Relaxed structures: SrGa4O7

In SrGa4O7, every O atom was replaced by S or Se. Each began in the structure of SrGa4O7, and the atoms and the lattice relaxed within its symmetry.

SrGa4O7 (C2/c), relaxed in vdW-DF2 (VASP):
{"group": "C2/c", "cell": {"a": 13.838, "b": 9.45, "c": 5.874, "beta": 104.81}, "sites": [["Ga", "8f", 0.12, 0.4373, 0.7633], ["Ga", "8f", 0.1678, 0.0874, 0.8006], ["O", "4e", 0, 0.4661, 0.25], ["O", "8f", 0.1164, 0.0503, 0.0628], ["O", "8f", 0.119, 0.2555, 0.6437], ["O", "8f", 0.1886, 0.4364, 0.0962], ["Sr", "4e", 0, 0.1928, 0.25]]}

SrGa4S7 (C2/c), relaxed in PBEsol (our DFT code):
{"group": "C2/c", "cell": {"a": 16.461, "b": 10.798, "c": 6.763, "beta": 106.29}, "sites": [["Ga", "8f", 0.1202, 0.4401, 0.7803], ["Ga", "8f", 0.1747, 0.0913, 0.7763], ["S", "4e", 0, 0.454, 0.25], ["S", "8f", 0.1113, 0.0484, 0.0245], ["S", "8f", 0.1293, 0.2681, 0.6048], ["S", "8f", 0.1804, 0.4019, 0.1285], ["Sr", "4e", 0, 0.1707, 0.25]]}

SrGa4S7 (C2/c), relaxed in vdW-DF2 (VASP):
{"group": "C2/c", "cell": {"a": 16.949, "b": 11.127, "c": 7.005, "beta": 105.71}, "sites": [["Ga", "8f", 0.1205, 0.4375, 0.7824], ["Ga", "8f", 0.1741, 0.0902, 0.7786], ["S", "4e", 0, 0.4575, 0.25], ["S", "8f", 0.1115, 0.0506, 0.0294], ["S", "8f", 0.1294, 0.266, 0.6068], ["S", "8f", 0.181, 0.4032, 0.1292], ["Sr", "4e", 0, 0.175, 0.25]]}

SrGa4Se7 (C2/c), relaxed in PBEsol (our DFT code):
{"group": "C2/c", "cell": {"a": 17.323, "b": 11.314, "c": 7.061, "beta": 106.48}, "sites": [["Ga", "8f", 0.121, 0.4411, 0.7818], ["Ga", "8f", 0.1749, 0.0927, 0.7716], ["Se", "4e", 0, 0.451, 0.25], ["Se", "8f", 0.1087, 0.0483, 0.0174], ["Se", "8f", 0.1317, 0.2712, 0.5944], ["Se", "8f", 0.1793, 0.3949, 0.1331], ["Sr", "4e", 0, 0.1678, 0.25]]}

SrGa4Se7 (C2/c), relaxed in vdW-DF2 (VASP):
{"group": "C2/c", "cell": {"a": 17.987, "b": 11.741, "c": 7.386, "beta": 106.13}, "sites": [["Ga", "8f", 0.1209, 0.4388, 0.7828], ["Ga", "8f", 0.1741, 0.0916, 0.7733], ["Se", "4e", 0, 0.4531, 0.25], ["Se", "8f", 0.108, 0.0498, 0.0197], ["Se", "8f", 0.1315, 0.2692, 0.5956], ["Se", "8f", 0.1802, 0.3961, 0.133], ["Sr", "4e", 0, 0.1692, 0.25]]}
